Relaxed structures: ZnSnAl4O8

The amount of N in ZnSnAl4O8 was varied, by putting it in place of one O atom (next to 3 Al) in cells of 28 and 14 atoms. In each cell the atoms and the lattice relaxed.

N substituting for O (next to 3 Al) in ZnSnAl4O8 (C2/m), 6.25% N, relaxed in PBEsol (VASP):
28
Lattice="-3.0602 -5.1274 0 3.1391 1.6034 -4.8416 5.5452 -6.7865 4.8972" pbc="T T T"
Zn 1.616 -0.964 -4.791
O 1.554 -2.799 -3.856
O 3.201 -0.039 -3.856
Al 0.047 -3.505 -3.129
Sn 2.977 -1.777 -2.403
Al 2.829 -5.165 -1.688
O 0.038 -3.499 -1.195
O 5.87 -3.504 -1.222
O 4.315 -6.052 -0.973
O 1.43 -0.854 -0.998
O 1.358 -5.882 -0.947
O 2.762 -3.53 -0.947
Al -0.123 -5.135 0.009
Al 1.401 -2.582 0.009
Zn 4.346 -2.594 -0.016
Al 4.23 -7.76 0.065
Al 5.778 -5.166 0.065
O 1.357 -4.287 1.026
N 4.08 -9.389 1.123
O 2.867 -6.842 1.106
O 4.323 -4.403 1.106
O -0.272 -6.792 1.25
O 5.607 -6.824 1.258
Al 2.797 -5.146 1.753
Sn 2.69 -8.56 2.426
Al 5.546 -6.787 3.151
O 2.428 -10.203 3.791
O 4.012 -7.548 3.791

N substituting for O (next to 3 Al) in ZnSnAl4O8 (C2/m), 12.5% N, relaxed in PBEsol (VASP):
14
Lattice="-2.76 1.6473 -4.8565 -5.8714 0.0532 -0.052 -2.834 5.1424 -0.052" pbc="T T T"
Al -5.665 1.685 -4.865
Zn -7.104 4.24 -4.893
Al -4.172 4.186 -4.865
O -7.134 2.442 -3.842
N -4.3 2.566 -3.797
O -5.536 5.119 -3.842
O -8.662 5.17 -3.737
Al -2.807 1.675 -3.126
Sn -5.69 3.396 -2.509
Al -8.686 5.184 -1.854
O -2.804 1.674 -1.245
O -5.917 1.735 -1.142
O -7.231 4.316 -1.097
O -4.336 4.385 -1.142
